Relaxed structures: Ti2CN

A uniaxial stress strained Ti2CN along [100]. Positive strain is tensile. Indices refer to the conventional cell of the ordered crystal (Pmmn). On the cubic axes of the simpler crystal in which C and N aren't told apart, [100] is of the type <110>. The atoms and the rest of the lattice relaxed, so that the only stress is the imposed one.

Ti2CN (Pmmn), -0.8% uniaxial strain along [100], relaxed in PBEsol (VASP):
{"group": "Pmmn", "origin": 2, "cell": {"a": 2.98, "b": 4.25, "c": 6.035}, "sites": [["C", "2b", 0.25, 0.75, 0.1269], ["N", "2b", 0.25, 0.75, 0.6225], ["Ti", "2a", 0.25, 0.25, 0.1242], ["Ti", "2a", 0.25, 0.25, 0.6282]]}

Ti2CN (Pmmn), +0.8% uniaxial strain along [100], relaxed in PBEsol (VASP):
{"group": "Pmmn", "origin": 2, "cell": {"a": 3.028, "b": 4.239, "c": 6.01}, "sites": [["C", "2b", 0.25, 0.75, 0.127], ["N", "2b", 0.25, 0.75, 0.6226], ["Ti", "2a", 0.25, 0.25, 0.1242], ["Ti", "2a", 0.25, 0.25, 0.6284]]}

Ti2CN (Pmmn), +1.6% uniaxial strain along [100], relaxed in PBEsol (VASP):
{"group": "Pmmn", "origin": 2, "cell": {"a": 3.052, "b": 4.234, "c": 5.999}, "sites": [["C", "2b", 0.25, 0.75, 0.127], ["N", "2b", 0.25, 0.75, 0.6226], ["Ti", "2a", 0.25, 0.25, 0.1241], ["Ti", "2a", 0.25, 0.25, 0.6285]]}

Ti2CN (Pmmn), +1.6% uniaxial strain along [100], other dimensions held, relaxed in PBEsol (VASP):
{"group": "Pmmn", "origin": 2, "cell": {"a": 3.052, "b": 4.245, "c": 6.022}, "sites": [["C", "2b", 0.25, 0.75, 0.1271], ["N", "2b", 0.25, 0.75, 0.6225], ["Ti", "2a", 0.25, 0.25, 0.124], ["Ti", "2a", 0.25, 0.25, 0.6286]]}
